Cubic TiWCu4 from first principles

This crystal was derived from TiWCo4 (F-43m; itself made from TiCo2 by substitution) by replacing Co by Cu.

Method
VASP relaxed the cell in PBE, with PBE PAW potentials (Ti_sv, Cu, W_sv), a 500 eV cutoff, Gaussian smearing of 0.1 eV. That geometry also served for SCAN (VASP). A copy was also relaxed with the machine-learned potential PET-OMat-S.

Computing times, on virtual CPUs of a shared server
Method | k-points | One run
PBE (VASP) | 9×9×9 | 4 min on 1 CPU
SCAN (VASP) | 9×9×9 | 12 min on 2 CPUs
PET-OMat-S | n/a | under 1 s on 1 CPU
One run is the wall time to compute the 6-atom cell from scratch, at fixed geometry with those k-points, plus any analysis of its bands, orbitals and charges, which differs between methods.

The density of states is a broadened average over interpolated bands, and can be 20% or more from the value at the Fermi level itself. Bulk TiWCu4 was computed with parallel spins. At its relaxed geometry under PBE, one antiparallel start ends about 20 meV per magnetic atom higher, and no other order was tried.

Structure
The crystal is cubic (F-43m). Its primitive cell in fractional coordinates:
a, b, c = 4.838, 4.838, 4.838 Å; α, β, γ = 60°, 60°, 60°
Ti 0 0 0
Cu 0.3751 0.3751 0.8747
Cu 0.3751 0.8747 0.3751
Cu 0.3751 0.3751 0.3751
Cu 0.8747 0.3751 0.3751
W 0.75 0.75 0.75

Properties
Formation energy (eV/atom): PBE gives 0.197, PET-OMat-S gives 0.183
Spin moment per atom (μB): PBE gives 0.27, SCAN gives 0.46
Volume per atom (Å³): PBE gives 13.34, PET-OMat-S gives 13.26
Bulk modulus (GPa): PET-OMat-S gives 161
Density of states at E_F (states/eV per atom): PBE gives 1.17, SCAN gives 0.80

It has no band gap in PBE, and the states at the Fermi level are mainly Cu d, W d and Ti d.

Stability
At 0 K, PET-OMat-S finds no imaginary vibration in a supercell of 48 atoms. In PBE it is unstable against its elements.